Computed properties of NbNi (P4/nmm)

NbNi was modelled from TaNi (P4/nmm) by replacing Ta by Nb.

We optimised the atoms and lattice with plane-wave r2SCAN in our DFT code, keeping the symmetry. We then ran RPA@r2SCAN (VASP) on the result. For comparison we relaxed it with the hybrid HSE06 (our DFT code) and PBEsol (our DFT code).

Computing times, on virtual CPUs of a shared AMD EPYC server
Method | k-points | One run
r2SCAN (our DFT code) | 11×11×6 | 40 s on 1 CPU
r2SCAN (VASP) | 11×11×6 | not given
PBEsol (our DFT code) | 11×11×6 | 15 s on 1 CPU
MS-B86bl (VASP) | 11×11×6 | not given
r2SCAN+rVV10 (our DFT code) | 11×11×6 | 16 s on 1 CPU
HSE06 (our DFT code) | 9×9×5 | 30 s on 2 CPUs
HISS (our DFT code) | 9×9×5 | 32 s on 2 CPUs
RPA@r2SCAN (VASP) | n/a | not given
PBEsol+DMFT (w2dynamics) | 18×18×10 | not given
One run is the wall time to compute the 4-atom cell from scratch, at fixed geometry with those k-points, plus any analysis of its bands, orbitals and charges, which differs between methods. The RPA's time for a cell covers about twenty starts of its program, on the primitive cell and several k-meshes, which count as one run. DMFT's k-points and times are for primitive cells, which can have fewer atoms, and one run covers its bands and all the iterations of its loop.

The properties listed below are for a state with no moment on Ni. The RPA's numerical error is about 5 meV per atom in a crystal with a clear gap and 15 in one without, or at times three times that, so it doesn't resolve smaller differences. Its formation energies count from magnetic elements whose own energies can be 0.1 to 0.2 eV per atom off. The Fermi velocity is from interpolated bands, which at times puts it 10 to 20% too low. HSE06 tends to make a metal's bands too wide and its moments too large, so a GGA is often nearer to measurement. The density of states is a broadened average over interpolated bands, and can be 20% or more from the value at the Fermi level itself.

The crystal is tetragonal (P4/nmm). Its primitive cell in POSCAR format:
NbNi
1.0
3.1591 0 0
0 3.1591 0
0 0 5.7658
Ni Nb
2 2
Direct
0.5 0 0.616
0 0.5 0.384
0.5 0 0.1607
0 0.5 0.8393

At 0 K, r2SCAN finds no imaginary vibration at the zone centre.

Property | r2SCAN | HSE06 | PBEsol | RPA@r2SCAN
Formation energy (eV/atom) | −0.136 | −0.136 | −0.156 | −0.139
Volume per atom (Å³) | 14.39 | 14.26 | 14.12 | n/a
Bulk modulus (GPa) | n/a | 210 | 209 | n/a
Density of states at E_F (states/eV per atom) | 0.68 | 0.48 | 0.75 | n/a
Shear modulus (GPa) | n/a | 76 | 49 | n/a
Highest phonon at Γ (cm⁻¹) | 252 | 258 | 251 | n/a
Mean Fermi velocity (10⁵ m/s) | 3.7 | 4.9 | 3.4 | n/a

It has no band gap in r2SCAN, and the states at the Fermi level are mainly Nb d and Ni d. It has none in HSE06 or HISS either. Dynamical mean-field theory (PBEsol+DMFT in w2dynamics; U = 3 eV and J = 0.48 eV on Nb d; U = 8.5 eV and J = 0.93 eV on Ni d) describes the paramagnet at 600 K. Such results depend on U and J. The paramagnet is a Fermi liquid. It has a mass enhancement of 1.2 and no large unscreened d moment.